Relaxed structures: Sn3CuO4

Biaxial strain was applied to Sn3CuO4 in the (100) plane. Positive strain is tensile. Indices refer to the conventional cell of the ordered crystal (P4mm). The atoms and the rest of the lattice relaxed, so that the only stress is the imposed one.

Sn3CuO4 (P4mm), -0.8% biaxial strain in the (100) plane, spin-polarized, relaxed in PBE+D3(BJ) (VASP):
{"group": "Pmm2", "cell": {"a": 5.367, "b": 5.42, "c": 4.599}, "sites": [["Cu", "1a", 0, 0, 0.1096], ["O", "4i", 0.251, 0.2511, 0.0198], ["Sn", "1b", 0, 0.5, 0.7674], ["Sn", "1c", 0.5, 0, 0.7671], ["Sn", "1d", 0.5, 0.5, 0.2767]]}

Sn3CuO4 (P4mm), -1.6% biaxial strain in the (100) plane, spin-polarized, relaxed in PBE+D3(BJ) (VASP):
{"group": "Pmm2", "cell": {"a": 5.324, "b": 5.429, "c": 4.562}, "sites": [["Cu", "1a", 0, 0, 0.113], ["O", "4i", 0.251, 0.2513, 0.0198], ["Sn", "1b", 0, 0.5, 0.7649], ["Sn", "1c", 0.5, 0, 0.7644], ["Sn", "1d", 0.5, 0.5, 0.2788]]}

Sn3CuO4 (P4mm), -2.4% biaxial strain in the (100) plane, spin-polarized, relaxed in PBE+D3(BJ) (VASP):
{"group": "Pmm2", "cell": {"a": 5.281, "b": 5.44, "c": 4.525}, "sites": [["Cu", "1a", 0, 0, 0.1162], ["O", "4i", 0.251, 0.2515, 0.0197], ["Sn", "1b", 0, 0.5, 0.7625], ["Sn", "1c", 0.5, 0, 0.7616], ["Sn", "1d", 0.5, 0.5, 0.2808]]}

Sn3CuO4 (P4mm), -2.4% biaxial strain in the (100) plane, other dimensions held, spin-polarized, relaxed in PBE+D3(BJ) (VASP):
{"group": "Pmm2", "cell": {"a": 5.281, "b": 5.411, "c": 4.525}, "sites": [["Cu", "1a", 0, 0, 0.1178], ["O", "4i", 0.2512, 0.2516, 0.0196], ["Sn", "1b", 0, 0.5, 0.7616], ["Sn", "1c", 0.5, 0, 0.7609], ["Sn", "1d", 0.5, 0.5, 0.2814]]}
